Relaxed structures: TaC

In TaC, a fraction x of the C atoms was replaced by O. Every composition used one cell of 8 atoms with 4 of these sites, and the atoms and the lattice relaxed.

Ta4C3O (Pm-3m), unstable to distortion according to a learned potential, relaxed in PBEsol (VASP):
{"group": "Pm-3m", "cell": {"a": 4.435}, "sites": [["C", "3d", 0, 0, 0.5], ["O", "1b", 0.5, 0.5, 0.5], ["Ta", "1a", 0, 0, 0], ["Ta", "3c", 0, 0.5, 0.5]]}

Ta4C3O (Pm-3m), unstable to distortion according to a learned potential, relaxed in TM (VASP):
{"group": "Pm-3m", "cell": {"a": 4.447}, "sites": [["C", "3d", 0, 0, 0.5], ["O", "1b", 0.5, 0.5, 0.5], ["Ta", "1a", 0, 0, 0], ["Ta", "3c", 0, 0.5, 0.5]]}

Ta2CO (P4/mmm), relaxed in PBEsol (VASP):
{"group": "P4/mmm", "cell": {"a": 3.145, "c": 4.408}, "sites": [["C", "1c", 0.5, 0.5, 0], ["O", "1b", 0, 0, 0.5], ["Ta", "1a", 0, 0, 0], ["Ta", "1d", 0.5, 0.5, 0.5]]}

Ta2CO (P4/mmm), relaxed in TM (VASP):
{"group": "P4/mmm", "cell": {"a": 3.156, "c": 4.426}, "sites": [["C", "1c", 0.5, 0.5, 0], ["O", "1b", 0, 0, 0.5], ["Ta", "1a", 0, 0, 0], ["Ta", "1d", 0.5, 0.5, 0.5]]}

Ta4CO3 (Pm-3m), unstable to distortion according to a learned potential, relaxed in PBEsol (VASP):
{"group": "Pm-3m", "cell": {"a": 4.44}, "sites": [["C", "1a", 0, 0, 0], ["O", "3c", 0, 0.5, 0.5], ["Ta", "1b", 0.5, 0.5, 0.5], ["Ta", "3d", 0, 0, 0.5]]}

Ta4CO3 (Pm-3m), unstable to distortion according to a learned potential, relaxed in TM (VASP):
{"group": "Pm-3m", "cell": {"a": 4.462}, "sites": [["C", "1a", 0, 0, 0], ["O", "3c", 0, 0.5, 0.5], ["Ta", "1b", 0.5, 0.5, 0.5], ["Ta", "3d", 0, 0, 0.5]]}

TaO (Fm-3m), relaxed in r2SCAN (VASP):
{"group": "Fm-3m", "cell": {"a": 4.473}, "sites": [["O", "4b", 0, 0, 0.5], ["Ta", "4a", 0, 0, 0]]}

TaO (Fm-3m), relaxed in PBEsol (VASP):
{"group": "Fm-3m", "cell": {"a": 4.448}, "sites": [["O", "4b", 0, 0, 0.5], ["Ta", "4a", 0, 0, 0]]}

TaO (Fm-3m), relaxed in TM (VASP):
{"group": "Fm-3m", "cell": {"a": 4.477}, "sites": [["O", "4b", 0, 0, 0.5], ["Ta", "4a", 0, 0, 0]]}
